Trigonal PbReF6 from first principles

The starting structure is a calculated one from the Alexandria database (agm005747188).

The geometry is from r2SCAN (VASP, 520 eV cutoff) under symmetry constraints. Single-point runs followed with the hybrid HSE06 (VASP). Values from PBEsol (GPAW) follow a separate relaxation.

Computing times, on virtual CPUs of a shared Intel Xeon server
Method | k-points | One run
r2SCAN (VASP) | 6×6×6 | not given
PBEsol (GPAW) | 6×6×6 | 2.6 min on 6 CPUs
mBJ (VASP) | 6×6×6 | not given
LC-ωPBE (VASP) | 3×3×3 | not given
HSE06 (VASP) | 3×3×3 | not given
One run is the wall time to compute the 8-atom cell from scratch, at fixed geometry with those k-points, plus any analysis of its bands, orbitals and charges, which differs between methods.

The HSE06 k-mesh misses a band edge, which was reached by a step of 0.15 eV along the r2SCAN bands. Spin-orbit coupling is left out of the properties listed below, though the crystal holds Pb and Re. The spins were started parallel, and another order may lie lower.

The crystal is trigonal (R-3). Its primitive cell in extended XYZ format, in Å:
8
Lattice="-4.539 3.1198 2.6741 -0.9507 6.0484 0 -4.539 3.1198 -2.6741" pbc="T T T"
F -5.374 4.336 0.696
F -4.654 7.952 -0.696
F -4.188 5.304 -1.58
F -5.84 6.984 1.58
F -3.255 6.066 0.884
F -6.774 6.222 -0.884
Re -5.014 6.144 0
Pb 0 0 0

At 0 K, the machine-learned potential SevenNet-l3i5 finds it unstable, with imaginary vibration in a supercell of 64 atoms (down to 42i cm⁻¹).

Band gap (eV): r2SCAN gives 2.35, HSE06 gives 3.79, PBEsol gives 1.38
Formation energy (eV/atom): r2SCAN gives −2.398, PBEsol gives −2.128
Spin moment per atom (μB): r2SCAN gives 0.38, HSE06 gives 0.37, PBEsol gives 0.37
Volume per atom (Å³): r2SCAN gives 16.37, PBEsol gives 17.22

In r2SCAN the valence edge is mainly Re d and F p; the conduction edge is mainly Re d. LC-ωPBE typically makes a semiconductor's gap 4.5 eV too wide. The hybrid LC-ωPBE in the program VASP disagrees on the band gap, giving 9.75 eV. The machine-learned potential SevenNet-l3i5 disagrees on the volume per atom, giving 18.99 Å³.